Crystal record: ZrPtAg2 (Cmcm)

ZrPtAg2 was built from ZrPtPd2 (Cmcm) by replacing Pd by Ag.

PBEsol: plane-wave DFT (our DFT code), gave the structure
HSE06: hybrid DFT (our DFT code), at the PBEsol geometry
MACE-MPA-0: machine-learned potential, relaxed for itself
HISS: hybrid DFT (our DFT code), at the PBEsol geometry

Computing times, on virtual CPUs of a shared AMD EPYC server
Method | k-points | One run
PBEsol (our DFT code) | 8×8×8 | 70 s on 1 CPU
rSCAN (VASP) | 8×8×8 | not given
HSE06 (our DFT code) | 7×7×7 | 76 s on 8 CPUs
HISS (our DFT code) | 7×7×7 | 93 s on 8 CPUs
MACE-MPA-0 | n/a | under 1 s on 1 CPU
One run is the wall time to compute the 8-atom cell from scratch, at fixed geometry with those k-points, plus any analysis of its bands, orbitals and charges, which differs between methods.

A machine-learned potential finds that this structure, once disturbed, distorts and gains at least 39 meV per atom. HSE06 tends to make a metal's bands too wide and its moments too large, so a GGA is often nearer to measurement. HISS tends to make a metal's bands too wide and its moments too large, so a GGA is often nearer to measurement. HISS is a doubly range-separated hybrid on PBE, with exact exchange only at middle range. The density of states is a broadened average over interpolated bands, and can be 20% or more from the value at the Fermi level itself.

The crystal is orthorhombic (Cmcm). Its primitive cell in POSCAR format:
ZrPtAg2
1.0
2.7068 -5.5263 0
2.7068 5.5263 0
0 0 4.6615
Zr Ag Pt
2 4 2
Direct
0.8035 0.1965 0.25
0.1965 0.8035 0.75
0.8168 0.6861 0.25
0.1832 0.3139 0.75
0.6861 0.8168 0.75
0.3139 0.1832 0.25
0.3321 0.6679 0.25
0.6679 0.3321 0.75

Property | Method and value
Formation energy (eV/atom) | PBEsol gives −0.403, MACE-MPA-0 gives −0.403
Volume per atom (Å³) | PBEsol gives 17.43, MACE-MPA-0 gives 18.18
Bulk modulus (GPa) | PBEsol gives 138, MACE-MPA-0 gives 117
Density of states at E_F (states/eV per atom) | PBEsol gives 0.55, HSE06 gives 0.42, HISS gives 0.41
Shear modulus (GPa) | PBEsol gives 37, MACE-MPA-0 gives 38
Debye temperature from elasticity (K) | PBEsol gives 229, MACE-MPA-0 gives 231
Highest phonon at Γ (cm⁻¹) | PBEsol gives 207, MACE-MPA-0 gives 174

It has no band gap in PBEsol. It has none in HSE06 or HISS either.

At 0 K, PBEsol finds no imaginary vibration at the zone centre.